SrPI (I4mm)

SrPI was derived from CaPCl (I4mm; itself made from SrO2 by substitution) by replacing Ca by Sr, then replacing Cl by I.

Method
GPAW relaxed the cell in PBEsol, with GPAW's PBE PAW data sets, plane waves to 450 eV, Gaussian smearing of 0.1 eV. A copy was also relaxed with the machine-learned potential MACE-MPA-0.

Computing times, on virtual CPUs of a shared server
Method | k-points | One run
PBEsol (GPAW) | 13×13×13 | 2.2 min on 2 CPUs
MACE-MPA-0 | n/a | under 1 s on 1 CPU
One run is the wall time to compute the 3-atom cell from scratch, at fixed geometry with those k-points, plus any analysis of its bands, orbitals and charges, which differs between methods.

A machine-learned potential finds that this structure, once disturbed, distorts and gains at least 58 meV per atom. The density of states is a broadened average over interpolated bands, and can be 20% or more from the value at the Fermi level itself. The formation energy's elemental references include the I2 molecule and orthorhombic P. The Fermi velocity is from interpolated bands, which at times puts it 10 to 20% too low.

Structure
The crystal is tetragonal (I4mm). Its primitive cell in extended XYZ format, in Å:
3
Lattice="-2.113 2.113 5.5459 2.113 -2.113 5.5459 2.113 2.113 -5.5459" pbc="T T T"
P 0 0 4.481
I 0 0 7.085
Sr 0 0 10.617

Properties
Method | Formation energy (eV/atom) | Volume per atom (Å³) | Density of states at E_F (states/eV per atom) | Mean Fermi velocity (10⁵ m/s)
PBEsol | −0.772 | 33.02 | 0.21 | 2.5
MACE-MPA-0 | −0.793 | 33.49 | n/a | n/a

It has no band gap in PBEsol, and the states at the Fermi level are mainly P p.

Stability
At 0 K, MACE-MPA-0 finds almost no stiffness against one strain.